Relaxed structures: ScAlN2

Films of ScAlN2 with (110) faces were cut to different thicknesses. Each has the bulk's composition, and bare surfaces. Indices refer to the conventional cell of the ordered crystal (P4/mmm). On the cubic axes of the simpler crystal in which Al and Sc aren't told apart, (110) is of the type {100}. The in-plane lattice was held at the bulk's, and all atoms relaxed.

The (110) surface of ScAlN2 (P4/mmm), 17.2 Å film, relaxed in PBEsol:
32
Lattice="4.3095 0 0 0 4.2902 0 0 0 28.0153" pbc="T T F"
Sc 0 2.145 6.449
N 0 0 6.475
Al 2.155 0 6.741
N 2.155 2.145 6.682
N 0 2.145 8.629
Sc 0 0 8.652
N 2.155 0 8.717
Al 2.155 2.145 8.684
N 0 0 10.793
Al 2.155 0 10.815
Sc 0 2.145 10.784
N 2.155 2.145 10.814
Sc 0 0 12.938
N 2.155 0 12.936
N 0 2.145 12.934
Al 2.155 2.145 12.934
N 0 0 15.081
Al 2.155 0 15.082
Sc 0 2.145 15.077
N 2.155 2.145 15.079
Sc 0 0 17.232
N 2.155 0 17.202
N 0 2.145 17.223
Al 2.155 2.145 17.2
Al 2.155 0 19.332
N 2.155 2.145 19.298
N 0 0 19.386
Sc 0 2.145 19.364
N 2.155 0 21.333
Al 2.155 2.145 21.275
N 0 2.145 21.54
Sc 0 0 21.566
